Monoclinic HfZrCl8 from first principles

HfZrCl8 was built from HfCl4 (P2/c) by replacing 50% of the Hf by Zr in an ordered pattern.

The geometry is from PBE+D3(BJ) (VASP, 450 eV cutoff) under symmetry constraints. Single-point runs followed with the hybrid HSE06@PBE (GPAW). Values from the machine-learned potential PET-OMat-S+D3(BJ) follow a separate relaxation.

Computing times, on virtual CPUs of a shared server
Method | k-points | One run
PBE+D3(BJ) (VASP) | 5×4×5 | not given
r2SCAN+rVV10 (VASP) | 5×4×5 | not given
HSE06@PBE (GPAW) | 3×2×3 | 3 min on 2 CPUs
PET-OMat-S+D3(BJ) | n/a | under 1 s on 1 CPU
One run is the wall time to compute the 10-atom cell from scratch, at fixed geometry with those k-points, plus any analysis of its bands, orbitals and charges, which differs between methods.

Property | PBE+D3(BJ) | HSE06@PBE | PET-OMat-S+D3(BJ)
Band gap (eV) | 3.61 | 5.23 | n/a
Formation energy (eV/atom) | −1.934 | n/a | −2.127
Volume per atom (Å³) | 27.41 | n/a | 27.54
Bulk modulus (GPa) | 12 | n/a | 11
Shear modulus (GPa) | 6 | n/a | 6

In PBE+D3(BJ) the gap is nearly direct; the valence edge is mainly Cl p; the conduction edge is mainly Zr d.

At 0 K, PBE+D3(BJ) finds no imaginary vibration at the zone centre.

The crystal is monoclinic (P2). Its primitive cell in fractional coordinates:
a, b, c = 6.315, 7.395, 6.193 Å; α, β, γ = 90°, 108.57°, 90°
Cl 0.2716 0.3904 0.5025
Cl 0.7284 0.3904 0.9975
Cl 0.2469 0.1359 0.0189
Cl 0.7531 0.1359 0.4811
Cl 0.7584 0.8653 0.9813
Cl 0.2416 0.8653 0.5187
Cl 0.2709 0.6072 0.0064
Cl 0.7291 0.6072 0.4936
Zr 0.5 0.6661 0.75
Hf 0.5 0.3361 0.25

Hf has 6 Cl at 2.31 to 2.65 Å; Zr has 6 Cl at 2.32 to 2.68 Å.